Relaxed structures: Hf2S2SeTe

A uniaxial stress strained Hf2S2SeTe along [010]. Positive strain is tensile. Indices refer to the conventional cell of the ordered crystal (Pm). The atoms and the rest of the lattice relaxed, so that the only stress is the imposed one.

Hf2S2SeTe (Pm), -0.5% uniaxial strain along [010], relaxed in PBE+D3(BJ) (VASP):
{"group": "Pm", "cell": {"a": 6.251, "b": 3.555, "c": 12.983, "beta": 91.38}, "sites": [["Hf", "1a", 0.3606, 0, 0.751], ["Hf", "1a", 0.6477, 0, 0.2613], ["Hf", "1b", 0.1415, 0.5, 0.2475], ["Hf", "1b", 0.8531, 0.5, 0.7398], ["S", "1a", 0.3142, 0, 0.3672], ["S", "1a", 0.6806, 0, 0.6319], ["S", "1b", 0.8051, 0.5, 0.1376], ["S", "1b", 0.8185, 0.5, 0.3763], ["Se", "1a", 0.3111, 0, 0.1191], ["Se", "1b", 0.1893, 0.5, 0.8729], ["Te", "1a", 0.6963, 0, 0.9021], ["Te", "1b", 0.1821, 0.5, 0.5932]]}

Hf2S2SeTe (Pm), -1% uniaxial strain along [010], relaxed in PBE+D3(BJ) (VASP):
{"group": "Pm", "cell": {"a": 6.262, "b": 3.537, "c": 12.999, "beta": 91.34}, "sites": [["Hf", "1a", 0.3608, 0, 0.751], ["Hf", "1a", 0.6476, 0, 0.261], ["Hf", "1b", 0.1415, 0.5, 0.2479], ["Hf", "1b", 0.8534, 0.5, 0.74], ["S", "1a", 0.315, 0, 0.3673], ["S", "1a", 0.6799, 0, 0.6319], ["S", "1b", 0.8058, 0.5, 0.1376], ["S", "1b", 0.8192, 0.5, 0.3762], ["Se", "1a", 0.3115, 0, 0.1192], ["Se", "1b", 0.1885, 0.5, 0.8729], ["Te", "1a", 0.6954, 0, 0.902], ["Te", "1b", 0.1815, 0.5, 0.5932]]}

Hf2S2SeTe (Pm), -1.5% uniaxial strain along [010], relaxed in PBE+D3(BJ) (VASP):
{"group": "Pm", "cell": {"a": 6.273, "b": 3.519, "c": 13.018, "beta": 91.32}, "sites": [["Hf", "1a", 0.361, 0, 0.7509], ["Hf", "1a", 0.6476, 0, 0.2605], ["Hf", "1b", 0.1415, 0.5, 0.2483], ["Hf", "1b", 0.8537, 0.5, 0.7401], ["S", "1a", 0.316, 0, 0.3673], ["S", "1a", 0.6791, 0, 0.6319], ["S", "1b", 0.8064, 0.5, 0.1375], ["S", "1b", 0.82, 0.5, 0.376], ["Se", "1a", 0.3119, 0, 0.1194], ["Se", "1b", 0.1877, 0.5, 0.8729], ["Te", "1a", 0.6945, 0, 0.9021], ["Te", "1b", 0.1807, 0.5, 0.5931]]}

Hf2S2SeTe (Pm), -1.5% uniaxial strain along [010], other dimensions held, relaxed in PBE+D3(BJ) (VASP):
{"group": "Pm", "cell": {"a": 6.241, "b": 3.519, "c": 12.967, "beta": 91.4}, "sites": [["Hf", "1a", 0.361, 0, 0.751], ["Hf", "1a", 0.6473, 0, 0.2608], ["Hf", "1b", 0.1413, 0.5, 0.2481], ["Hf", "1b", 0.8537, 0.5, 0.7399], ["S", "1a", 0.3153, 0, 0.3679], ["S", "1a", 0.6795, 0, 0.6311], ["S", "1b", 0.8055, 0.5, 0.137], ["S", "1b", 0.8195, 0.5, 0.3767], ["Se", "1a", 0.3112, 0, 0.1187], ["Se", "1b", 0.1886, 0.5, 0.8736], ["Te", "1a", 0.6957, 0, 0.9027], ["Te", "1b", 0.1812, 0.5, 0.5925]]}
